Relaxed structures: Ge7C

In Ge7C, every Ge atom was replaced by Si or Sn. Each began in the structure of Ge7C, and the atoms and the lattice relaxed within its symmetry.

Sn7C (P-43m), relaxed in PBEsol (VASP):
{"group": "P-43m", "cell": {"a": 6.164}, "sites": [["C", "1b", 0.5, 0.5, 0.5], ["Sn", "3d", 0, 0, 0.5], ["Sn", "4e", 0.2855, 0.2855, 0.7145]]}

Si7C (P-43m), held on the lattice of Ge7C, relaxed in PBEsol (VASP):
{"group": "P-43m", "cell": {"a": 5.401}, "sites": [["C", "1b", 0.5, 0.5, 0.5], ["Si", "3d", 0, 0, 0.5], ["Si", "4e", 0.2744, 0.2744, 0.7256]]}
